Relaxed structures: LuScAlN3

Films of LuScAlN3 with (010) faces were cut to different thicknesses. Each has the bulk's composition, and bare surfaces. Indices refer to the conventional cell of the ordered crystal (Imm2). The in-plane lattice was held at the bulk's, and all atoms relaxed.

LuScAlN3 (Imm2), relaxed in r2SCAN (VASP):
{"group": "Imm2", "cell": {"a": 3.126, "b": 4.576, "c": 9.39}, "sites": [["Al", "2a", 0, 0, 0.668], ["Lu", "2a", 0, 0, 0.9997], ["N", "2b", 0, 0.5, 0.0118], ["N", "2b", 0, 0.5, 0.3154], ["N", "2b", 0, 0.5, 0.6732], ["Sc", "2a", 0, 0, 0.3318]]}

The (010) surface of LuScAlN3 (Imm2), 4.5 Å film, relaxed in r2SCAN (VASP):
12
Lattice="9.3901 0 0 0 3.1263 0 0 0 15.2546" pbc="T T F"
N 3.066 0 6.39
Lu 4.759 1.563 6.361
Sc 1.483 1.563 6.501
N 6.459 0 6.613
N 9.258 0 6.674
Al 7.84 1.563 6.858
Al 3.145 0 8.396
N 1.764 1.563 8.642
N 4.563 1.563 8.581
Sc 6.178 0 8.753
Lu 0.064 0 8.894
N 7.761 1.563 8.865

The (010) surface of LuScAlN3 (Imm2), 4.5 Å film, relaxed in LDA (VASP):
12
Lattice="9.2659 0 0 0 3.0932 0 0 0 15.2546" pbc="T T F"
N 3.024 0 6.394
Lu 4.695 1.547 6.369
Sc 1.463 1.547 6.518
N 6.366 0 6.627
N 9.145 0 6.694
Al 7.738 1.547 6.867
Al 3.105 0 8.388
N 1.733 1.547 8.627
N 4.512 1.547 8.56
Sc 6.096 0 8.737
Lu 0.062 0 8.885
N 7.657 1.547 8.86

The (010) surface of LuScAlN3 (Imm2), 6.8 Å film, relaxed in r2SCAN (VASP):
18
Lattice="9.3901 0 0 0 3.1263 0 0 0 17.5091" pbc="T T F"
N 3.064 0 6.533
N 6.443 0 6.543
N 9.271 0 6.5
Sc 1.519 1.563 6.49
Lu 4.724 1.563 6.466
Al 7.83 1.563 6.699
Lu 0.036 0 8.755
Al 3.115 0 8.755
Sc 6.254 0 8.755
N 1.72 1.563 8.755
N 4.597 1.563 8.755
N 7.781 1.563 8.755
Al 7.83 1.563 10.81
N 3.064 0 10.976
N 6.443 0 10.966
N 9.271 0 11.01
Sc 1.519 1.563 11.019
Lu 4.724 1.563 11.043

The (010) surface of LuScAlN3 (Imm2), 6.8 Å film, relaxed in LDA (VASP):
18
Lattice="9.2659 0 0 0 3.0932 0 0 0 17.5091" pbc="T T F"
N 9.162 0 6.527
Sc 1.497 1.547 6.53
Lu 4.661 1.547 6.506
N 3.025 0 6.586
N 6.35 0 6.572
Al 7.727 1.547 6.719
Lu 0.032 0 8.755
Al 3.073 0 8.755
Sc 6.172 0 8.755
N 1.679 1.547 8.755
N 4.55 1.547 8.755
N 7.675 1.547 8.755
Al 7.727 1.547 10.79
N 3.025 0 10.923
N 6.35 0 10.937
N 9.162 0 10.982
Sc 1.497 1.547 10.98
Lu 4.661 1.547 11.003

The (010) surface of LuScAlN3 (Imm2), 9.0 Å film, relaxed in r2SCAN (VASP):
24
Lattice="9.3901 0 0 0 3.1263 0 0 0 19.7637" pbc="T T F"
Lu 4.745 1.563 6.392
N 3.064 0 6.494
N 6.451 0 6.514
N 9.272 0 6.517
Sc 1.482 1.563 6.482
Al 7.845 1.563 6.697
Al 3.109 0 8.542
N 4.592 1.563 8.642
Sc 6.285 0 8.715
N 1.722 1.563 8.702
N 7.772 1.563 8.729
Lu 0.003 0 8.818
Lu 4.698 1.563 10.946
N 3.077 0 11.035
Sc 1.59 1.563 11.048
N 6.417 0 11.061
N 9.287 0 11.121
Al 7.805 1.563 11.221
Al 3.15 0 13.067
N 1.756 1.563 13.25
N 4.576 1.563 13.247
Sc 6.177 0 13.281
N 7.759 1.563 13.27
Lu 0.05 0 13.372

The (010) surface of LuScAlN3 (Imm2), 9.0 Å film, relaxed in LDA (VASP):
24
Lattice="9.2659 0 0 0 3.0932 0 0 0 19.7637" pbc="T T F"
Lu 4.675 1.547 6.448
Sc 1.471 1.547 6.545
N 3.025 0 6.553
N 6.362 0 6.579
N 9.155 0 6.578
Al 7.743 1.547 6.753
Al 3.071 0 8.62
Sc 6.191 0 8.741
N 1.683 1.547 8.726
N 4.545 1.547 8.663
Lu 0.008 0 8.836
N 7.668 1.547 8.801
Lu 4.641 1.547 10.928
N 3.035 0 10.962
N 6.316 0 11.038
Sc 1.558 1.547 11.023
N 9.178 0 11.1
Al 7.704 1.547 11.144
Al 3.11 0 13.011
Sc 6.104 0 13.219
N 1.729 1.547 13.185
N 4.522 1.547 13.185
N 7.658 1.547 13.211
Lu 0.042 0 13.316
